Trigonal Ni2Co3Ge from first principles

This crystal was derived from Fe2Co3Ge (P-3m1) by replacing Fe by Ni.

Method
We optimised the atoms and lattice with plane-wave PBEsol in VASP, keeping the symmetry. For comparison we relaxed it with the machine-learned potential MACE-MPA-0.

Computing times, on virtual CPUs of a shared Intel Xeon server
Method | k-points | One run
PBEsol (VASP) | 11×11×8 | not given
SCAN (VASP) | 11×11×8 | not given
MACE-MPA-0 | n/a | under 1 s on 1 CPU
PBEsol+DMFT (w2dynamics) | 16×16×10 | 18 min on 8 CPUs
One run is the wall time to compute the 6-atom cell from scratch, at fixed geometry with those k-points, plus any analysis of its bands, orbitals and charges, which differs between methods. DMFT's k-points and times are for primitive cells, which can have fewer atoms, and one run covers its bands and all the iterations of its loop.

A machine-learned potential finds that this structure, once disturbed, distorts and gains at least 54 meV per atom. The anisotropy is the energy with the spins across an axis, as a mean over such directions, less that with them along it. Here that axis is the crystal's main axis of symmetry. It is the spin-orbit part alone, with no dipolar or shape energy, for a perfectly ordered crystal at 0 K, from the magnetic force theorem on a finer k-mesh than the one listed (in the first method, 19×19×13). In tests on 17 metals, PBEsol gave the measured sign for 16, but came within a factor of two for only 10. Bulk Ni2Co3Ge was computed with parallel spins. At its relaxed geometry under PBEsol, one antiparallel start ends about 30 meV per magnetic atom higher, and no other order was tried.

Structure
{"space_group": "P-3m1 (No. 164)", "abc_angstrom": [3.926, 3.926, 4.837], "angles": [90, 90, 120], "sites": [["Ni", "2d", 0.3333, 0.6667, 0.143], ["Co", "1a", 0, 0, 0], ["Co", "2d", 0.6667, 0.3333, 0.3488], ["Ge", "1b", 0, 0, 0.5]]}

Properties
Property | Method and value
Formation energy (eV/atom) | PBEsol gives −0.036, MACE-MPA-0 gives 0.001
Spin moment per atom (μB) | PBEsol gives 0.65
Volume per atom (Å³) | PBEsol gives 10.76, MACE-MPA-0 gives 11.30
Magnetocrystalline anisotropy (positive for an easy axis), in meV/atom | PBEsol gives −0.134

It has no band gap in PBEsol, and the states at the Fermi level are mainly Co d and Ni d. SCAN in the program VASP disagrees on the spin moment per atom, giving 1.04 μB. Dynamical mean-field theory (PBEsol+DMFT in w2dynamics; U = 7.3 eV and J = 0.88 eV on Co d; U = 8.5 eV and J = 0.93 eV on Ni d) describes the paramagnet at 600 K. Such results depend on U and J. The paramagnet is a Fermi liquid. It has a mass enhancement of 2.1 and unscreened d moments of up to 0.8 μB.

Stability
At 0 K, MACE-MPA-0 finds almost no stiffness against one strain.